Relaxed structures: Hf3V2O10

In Hf3V2O10, every V atom was replaced by Si or Nb. Each began in the structure of Hf3V2O10, and the atoms and the lattice relaxed within its symmetry.

Hf3Si2O10 (R-3m), unstable to distortion according to a learned potential, relaxed in PBEsol (VASP):
{"group": "R-3m", "cell": {"a": 3.517, "c": 39.907}, "sites": [["Hf", "3a", 0, 0, 0], ["Hf", "6c", 0, 0, 0.2044], ["O", "6c", 0, 0, 0.0529], ["O", "6c", 0, 0, 0.1474], ["O", "6c", 0, 0, 0.2563], ["O", "6c", 0, 0, 0.3528], ["O", "6c", 0, 0, 0.4428], ["Si", "6c", 0, 0, 0.3982]]}

Hf3Nb2O10 (R-3m), unstable to distortion according to a learned potential, relaxed in PBEsol (VASP):
{"group": "R-3m", "cell": {"a": 3.521, "c": 43.495}, "sites": [["Hf", "3a", 0, 0, 0], ["Hf", "6c", 0, 0, 0.2003], ["Nb", "6c", 0, 0, 0.3998], ["O", "6c", 0, 0, 0.0502], ["O", "6c", 0, 0, 0.15], ["O", "6c", 0, 0, 0.2507], ["O", "6c", 0, 0, 0.3503], ["O", "6c", 0, 0, 0.4494]]}

Hf3Si2O10 (R-3m), held on the lattice of Hf3V2O10, relaxed in r2SCAN (VASP):
{"group": "R-3m", "cell": {"a": 3.492, "c": 42.193}, "sites": [["Hf", "3a", 0, 0, 0], ["Hf", "6c", 0, 0, 0.2063], ["O", "6c", 0, 0, 0.0513], ["O", "6c", 0, 0, 0.1459], ["O", "6c", 0, 0, 0.2562], ["O", "6c", 0, 0, 0.3529], ["O", "6c", 0, 0, 0.4408], ["Si", "6c", 0, 0, 0.3976]]}

Hf3Si2O10 (R-3m), held on the lattice of Hf3V2O10, relaxed in PBEsol (VASP):
{"group": "R-3m", "cell": {"a": 3.483, "c": 41.984}, "sites": [["Hf", "3a", 0, 0, 0], ["Hf", "6c", 0, 0, 0.205], ["O", "6c", 0, 0, 0.0517], ["O", "6c", 0, 0, 0.1471], ["O", "6c", 0, 0, 0.2555], ["O", "6c", 0, 0, 0.3529], ["O", "6c", 0, 0, 0.4421], ["Si", "6c", 0, 0, 0.3982]]}
